Computed properties of Ta3GaN (Cmcm)

The starting structure is a calculated one from the Alexandria database (agm002224099).

How was it computed?
Structure relaxed by r2SCAN in our DFT code. Relaxed separately: the hybrid HSE06 (our DFT code) and the machine-learned potential PET-OMat-S.

Computing times, on virtual CPUs of a shared AMD EPYC server
Method | k-points | One run
r2SCAN (our DFT code) | 11×11×4 | 96 s on 1 CPU
r2SCAN+SOC (our DFT code) | 11×11×4 | 2 min on 4 CPUs
r2SCAN-L (VASP) | 11×11×4 | not given
HSE06 (our DFT code) | 10×10×4 | 61 s on 8 CPUs
PET-OMat-S | n/a | under 1 s on 1 CPU
One run is the wall time to compute the 10-atom cell from scratch, at fixed geometry with those k-points, plus any analysis of its bands, orbitals and charges, which differs between methods.

HSE06 tends to make a metal's bands too wide and its moments too large, so a GGA is often nearer to measurement. The density of states is a broadened average over interpolated bands, and can be 20% or more from the value at the Fermi level itself.

Where are the atoms?
data_Ta3GaN
_symmetry_space_group_name_H-M 'Cmcm'
_symmetry_Int_Tables_number 63
_cell_length_a 3.275
_cell_length_b 10.541
_cell_length_c 8.262
_cell_angle_alpha 90
_cell_angle_beta 90
_cell_angle_gamma 90
loop_
_atom_site_label
_atom_site_fract_x
_atom_site_fract_y
_atom_site_fract_z
N1 0 0 0
Ga1 0 0.2572 0.25
Ta1 0 0.0467 0.75
Ta2 0 0.6356 0.0505

What is known of its stability?
At 0 K, PBEsol in our DFT code finds no imaginary vibration at the zone centre.

What does the calculation predict?
Property | r2SCAN | HSE06 | PET-OMat-S
Formation energy (eV/atom) | −0.716 | −0.727 | −0.637
Volume per atom (Å³) | 14.26 | 14.23 | 14.56
Bulk modulus (GPa) | 247 | n/a | 214
Density of states within 0.4 eV of E_F (states/eV per atom) | 0.38 | 0.33 | n/a
Shear modulus (GPa) | 107 | n/a | 79
Debye temperature from elasticity (K) | 372 | n/a | 322

It has no band gap in r2SCAN, and the states at the Fermi level are mainly Ta d. It has none in HSE06 either.